Relaxed structures: RbNbSe3

Biaxial strain was applied to RbNbSe3 in the (001) plane. Positive strain is tensile. Indices refer to the conventional cell of the ordered crystal (Cmc21). The atoms and the rest of the lattice relaxed, so that the only stress is the imposed one.

RbNbSe3 (Cmc21), relaxed in r2SCAN (our DFT code):
{"group": "Cmc2_1", "cell": {"a": 7.48, "b": 12.819, "c": 6.188}, "sites": [["Nb", "4a", 0, 0.4699, 0.3057], ["Rb", "4a", 0, 0.1572, 0.0852], ["Se", "4a", 0, 0.3445, 0.6134], ["Se", "8b", 0.2418, 0.4114, 0.078]]}

RbNbSe3 (Cmc21), relaxed in SOGGA11 (VASP) (doubtful: it relaxed to a cell whose proportions differ from the given one's by over 8%):
{"group": "Cmc2_1", "cell": {"a": 8.345, "b": 14.415, "c": 6.282}, "sites": [["Nb", "4a", 0, 0.4742, 0.3064], ["Rb", "4a", 0, 0.1622, 0.0865], ["Se", "4a", 0, 0.3623, 0.6099], ["Se", "8b", 0.2158, 0.422, 0.0788]]}

RbNbSe3 (Cmc21), relaxed in HSE06 (our DFT code):
{"group": "Cmc2_1", "cell": {"a": 7.537, "b": 12.962, "c": 6.159}, "sites": [["Nb", "4a", 0, 0.4703, 0.306], ["Rb", "4a", 0, 0.1573, 0.0853], ["Se", "4a", 0, 0.3472, 0.6149], ["Se", "8b", 0.2383, 0.4129, 0.0771]]}

RbNbSe3 (Cmc21), -1% biaxial strain in the (001) plane, relaxed in r2SCAN (our DFT code):
{"group": "Cmc2_1", "cell": {"a": 7.405, "b": 12.688, "c": 6.199}, "sites": [["Nb", "4a", 0, 0.4698, 0.3057], ["Rb", "4a", 0, 0.157, 0.0853], ["Se", "4a", 0, 0.3432, 0.6132], ["Se", "8b", 0.2438, 0.4106, 0.0781]]}

RbNbSe3 (Cmc21), -1% biaxial strain in the (001) plane, relaxed in PBEsol (our DFT code):
{"group": "Cmc2_1", "cell": {"a": 7.262, "b": 12.275, "c": 6.031}, "sites": [["Nb", "4a", 0, 0.4692, 0.3225], ["Rb", "4a", 0, 0.1572, 0.0844], ["Se", "4a", 0, 0.3324, 0.6171], ["Se", "8b", 0.2454, 0.4121, 0.0681]]}

RbNbSe3 (Cmc21), -1% biaxial strain in the (001) plane, relaxed in HSE06 (our DFT code):
{"group": "Cmc2_1", "cell": {"a": 7.462, "b": 12.838, "c": 6.167}, "sites": [["Nb", "4a", 0, 0.4701, 0.694], ["Rb", "4a", 0, 0.1572, 0.9147], ["Se", "4a", 0, 0.3459, 0.3851], ["Se", "8b", 0.2403, 0.4122, 0.923]]}

RbNbSe3 (Cmc21), +1% biaxial strain in the (001) plane, relaxed in r2SCAN (our DFT code):
{"group": "Cmc2_1", "cell": {"a": 7.554, "b": 12.944, "c": 6.18}, "sites": [["Nb", "4a", 0, 0.4701, 0.3053], ["Rb", "4a", 0, 0.1572, 0.0851], ["Se", "4a", 0, 0.346, 0.6136], ["Se", "8b", 0.2398, 0.412, 0.0781]]}

RbNbSe3 (Cmc21), +1% biaxial strain in the (001) plane, relaxed in PBEsol (our DFT code):
{"group": "Cmc2_1", "cell": {"a": 7.408, "b": 12.523, "c": 6.005}, "sites": [["Nb", "4a", 0, 0.4693, 0.6768], ["Rb", "4a", 0, 0.1573, 0.9158], ["Se", "4a", 0, 0.3351, 0.382], ["Se", "8b", 0.2412, 0.4139, 0.9325]]}

RbNbSe3 (Cmc21), +1% biaxial strain in the (001) plane, relaxed in HSE06 (our DFT code):
{"group": "Cmc2_1", "cell": {"a": 7.613, "b": 13.098, "c": 6.151}, "sites": [["Nb", "4a", 0, 0.4705, 0.3059], ["Rb", "4a", 0, 0.1575, 0.0853], ["Se", "4a", 0, 0.3486, 0.6152], ["Se", "8b", 0.2362, 0.4138, 0.0769]]}

RbNbSe3 (Cmc21), +2% biaxial strain in the (001) plane, relaxed in r2SCAN (our DFT code):
{"group": "Cmc2_1", "cell": {"a": 7.629, "b": 13.073, "c": 6.172}, "sites": [["Nb", "4a", 0, 0.4703, 0.3052], ["Rb", "4a", 0, 0.1574, 0.0851], ["Se", "4a", 0, 0.3474, 0.6138], ["Se", "8b", 0.2379, 0.4128, 0.0781]]}

RbNbSe3 (Cmc21), +2% biaxial strain in the (001) plane, relaxed in PBEsol (our DFT code):
{"group": "Cmc2_1", "cell": {"a": 7.482, "b": 12.647, "c": 5.995}, "sites": [["Nb", "4a", 0, 0.4695, 0.3232], ["Rb", "4a", 0, 0.1574, 0.0841], ["Se", "4a", 0, 0.3366, 0.6185], ["Se", "8b", 0.2392, 0.4147, 0.0672]]}

RbNbSe3 (Cmc21), +2% biaxial strain in the (001) plane, relaxed in SOGGA11 (VASP) (doubtful: it relaxed to a cell whose proportions differ from the given one's by over 8%):
{"group": "Cmc2_1", "cell": {"a": 8.519, "b": 14.695, "c": 6.255}, "sites": [["Nb", "4a", 0, 0.4746, 0.3061], ["Rb", "4a", 0, 0.1623, 0.0869], ["Se", "4a", 0, 0.3645, 0.6106], ["Se", "8b", 0.2121, 0.4231, 0.0784]]}

RbNbSe3 (Cmc21), +2% biaxial strain in the (001) plane, relaxed in HSE06 (our DFT code):
{"group": "Cmc2_1", "cell": {"a": 7.688, "b": 13.227, "c": 6.144}, "sites": [["Nb", "4a", 0, 0.4707, 0.306], ["Rb", "4a", 0, 0.1576, 0.0854], ["Se", "4a", 0, 0.35, 0.6154], ["Se", "8b", 0.2342, 0.4146, 0.0768]]}

RbNbSe3 (Cmc21), +2% biaxial strain in the (001) plane, other dimensions held, relaxed in r2SCAN (our DFT code):
{"group": "Cmc2_1", "cell": {"a": 7.629, "b": 13.073, "c": 6.19}, "sites": [["Nb", "4a", 0, 0.4703, 0.3048], ["Rb", "4a", 0, 0.1572, 0.0849], ["Se", "4a", 0, 0.3476, 0.6135], ["Se", "8b", 0.2378, 0.4127, 0.0785]]}

RbNbSe3 (Cmc21), +2% biaxial strain in the (001) plane, other dimensions held, relaxed in PBEsol (our DFT code):
{"group": "Cmc2_1", "cell": {"a": 7.482, "b": 12.647, "c": 6.017}, "sites": [["Nb", "4a", 0, 0.4695, 0.3227], ["Rb", "4a", 0, 0.1575, 0.0842], ["Se", "4a", 0, 0.3369, 0.6181], ["Se", "8b", 0.239, 0.4147, 0.0676]]}

RbNbSe3 (Cmc21), +2% biaxial strain in the (001) plane, other dimensions held, relaxed in HSE06 (our DFT code):
{"group": "Cmc2_1", "cell": {"a": 7.688, "b": 13.227, "c": 6.159}, "sites": [["Nb", "4a", 0, 0.4707, 0.3056], ["Rb", "4a", 0, 0.1576, 0.0854], ["Se", "4a", 0, 0.3502, 0.615], ["Se", "8b", 0.2341, 0.4145, 0.0771]]}
